Crystal record: GdCo12C6 (R-3m)

The starting structure is that of SmCo12B6 (R-3m), with Sm replaced by Gd, and B replaced by C.

VASP relaxed the atoms and the lattice in PBE+U, with PBE PAW potentials (C, Co, Gd), a 520 eV cutoff, Gaussian smearing of 0.1 eV, U = 6 eV on Gd f and 5×5×5 k-points along the computed cell's own vectors. The spins are collinear and spin–orbit coupling is left out, so no moment has an orbital part. An atom's moment is the part within a sphere round it, so the atoms' moments needn't add up to the cell's. In a test, a search of spin orders like the one below ended with antiparallel spins for three in four known antiferromagnets, and with parallel ones for seven in eight ferromagnets.

Computing times, on virtual CPUs of a shared server
Method | k-points | Work | Runs | Total CPU time
PBE+U (VASP) | 5×5×5 | 1 cell of 19 atoms, relaxed | 5 | 2.4 h
A total includes any relaxation, mostly from another method's geometry, and further runs for band edges, spin states, other properties or references, whose cells and meshes can differ.

The PBE+U formation energy is against the pure elements, each relaxed by the same method, and has no fitted corrections. In a test on known compounds, such values lay typically 0.05 eV per atom from measured enthalpies, and over 0.18 in one case of ten.

Net spin moment of the 19-atom cell: PBE+U gives 4.62 μB
Formation energy: PBE+U gives 0.053 eV/atom
Volume: PBE+U gives 9.54 Å³ per atom

In PBE+U the state given has antiparallel spins that don't cancel, and no gap or one of under 0.1 eV. Its spins started with sizes of 2.5 μB on Co and 7 μB on Gd. The crystal was first relaxed from a start with the spin of Gd opposed to those of the 3d metals, and two other patterns of signs were then tried at that geometry. The first state is the one given. The nearest other had antiparallel spins that don't cancel, with a net moment of 6.57 μB for this cell, and lay within 1 meV per atom of Co or Gd of it, above or below. So small a difference leaves the true order open. The relaxation kept the symmetry of the atoms and their starting spins. Any distortions of under 0.02 Å were then averaged out.

As the formation energy is positive, the crystal is unstable against its elements in this method.

The crystal is trigonal, R-3m (No. 166, hexagonal axes), with a = 9.299 Å, c = 7.262 Å. These and the sites are of the conventional cell, and the computed one has 19 atoms.

Element | Site | Position | Spin moment in PBE+U (μB)
C | 18h | 0.1932, 0.3864, 0.0360 | 0.01
Co | 18g | 0, 0.3678, 1/2 | −0.02
Co | 18h | 0.0890, 0.1779, 0.3692 | −0.43
Gd | 3a | 0, 0, 0 | 6.91